Relaxed structures: ScSb

Films of ScSb with (001) faces were cut to different thicknesses. Each has the bulk's composition, and bare surfaces. The in-plane lattice was held at the bulk's, and all atoms relaxed.

The (001) surface of ScSb (Fm-3m), 8.8 Å film, relaxed in PBE (GPAW):
6
Lattice="4.1564 0 0 0 4.1564 0 0 0 18.8846" pbc="T T F"
Sb 0 0 6.392
Sc 2.078 2.078 6.613
Sc 0 0 9.442
Sb 2.078 2.078 9.442
Sc 2.078 2.078 12.271
Sb 0 0 12.493

The (001) surface of ScSb (Fm-3m), 11.8 Å film, relaxed in PBE (GPAW):
8
Lattice="4.1564 0 0 0 4.1564 0 0 0 21.8269" pbc="T T F"
Sb 0 0 6.352
Sc 2.078 2.078 6.667
Sc 0 0 9.361
Sb 2.078 2.078 9.516
Sb 0 0 12.311
Sc 2.078 2.078 12.466
Sc 0 0 15.16
Sb 2.078 2.078 15.475

The (001) surface of ScSb (Fm-3m), 14.7 Å film, relaxed in PBE (GPAW):
10
Lattice="4.1564 0 0 0 4.1564 0 0 0 24.7692" pbc="T T F"
Sb 0 0 6.37
Sc 2.078 2.078 6.635
Sc 0 0 9.41
Sb 2.078 2.078 9.473
Sb 0 0 12.385
Sc 2.078 2.078 12.385
Sb 2.078 2.078 15.296
Sc 0 0 15.359
Sc 2.078 2.078 18.134
Sb 0 0 18.399

The (001) surface of ScSb (Fm-3m), 17.7 Å film, relaxed in PBE (GPAW):
12
Lattice="4.1564 0 0 0 4.1564 0 0 0 27.7115" pbc="T T F"
Sb 0 0 6.362
Sc 2.078 2.078 6.653
Sc 0 0 9.387
Sb 2.078 2.078 9.496
Sb 0 0 12.346
Sc 2.078 2.078 12.431
Sc 0 0 15.28
Sb 2.078 2.078 15.365
Sb 0 0 18.215
Sc 2.078 2.078 18.324
Sc 0 0 21.059
Sb 2.078 2.078 21.35
